Computed properties of PdCuAsSe2 (Cmc21)

The starting structure is a calculated one, made by putting other elements into a structure from the Materials Project or the Crystallography Open Database and relaxing it with the learned potential PET-OMat.

We optimised the atoms and lattice with plane-wave r2SCAN in VASP, keeping the symmetry. For comparison we relaxed it with PBEsol (GPAW) and the machine-learned potential MACE-MPA-0.

Computing times, on virtual CPUs of a shared AMD EPYC server
Method | k-points | One run
r2SCAN (VASP) | 8×5×8 | not given
r2SCAN (GPAW) | 8×5×8 | 12 min on 8 CPUs
PBEsol (GPAW) | 8×5×8 | 3.5 min on 8 CPUs
mBEEF (VASP) | 8×5×8 | not given
MACE-MPA-0 | n/a | under 1 s on 1 CPU
PBEsol+DMFT (w2dynamics) | 10×6×10 | not given
One run is the wall time to compute the 10-atom cell from scratch, at fixed geometry with those k-points, plus any analysis of its bands, orbitals and charges, which differs between methods. DMFT's k-points and times are for primitive cells, which can have fewer atoms, and one run covers its bands and all the iterations of its loop.

The density of states is a broadened average over interpolated bands, and can be 20% or more from the value at the Fermi level itself.

data_PdCuAsSe2
_symmetry_space_group_name_H-M 'Cmc21'
_symmetry_Int_Tables_number 36
_cell_length_a 3.895
_cell_length_b 16.475
_cell_length_c 6.12
_cell_angle_alpha 90
_cell_angle_beta 90
_cell_angle_gamma 90
loop_
_atom_site_label
_atom_site_fract_x
_atom_site_fract_y
_atom_site_fract_z
Cu1 0 0.051 0.9995
As1 0 0.7354 0.1027
Se1 0 0.0836 0.3733
Se2 0 0.3821 0.3639
Pd1 0 0.6795 0.4846

At 0 K, MACE-MPA-0 finds no imaginary vibration in a supercell of 40 atoms.

Property | r2SCAN | PBEsol | MACE-MPA-0
Formation energy (eV/atom) | −0.325 | −0.279 | −0.257
Volume per atom (Å³) | 19.63 | 19.23 | 20.21
Bulk modulus (GPa) | n/a | n/a | 77
Density of states within 0.4 eV of E_F (states/eV per atom) | 0.40 | 0.42 | n/a

It has no band gap in r2SCAN, and the states at the Fermi level are mainly Se p, Cu d and Pd d. Dynamical mean-field theory (PBEsol+DMFT in w2dynamics; U = 5.1 eV and J = 0.7 eV on Pd d; a static U of 2 eV on As p and 3 eV on Se p) describes the paramagnet at 600 K. Such results depend on U and J, and some true Mott insulators stay metals. The paramagnet is a Fermi liquid. It has a mass enhancement of 1.0 and no large unscreened d moment.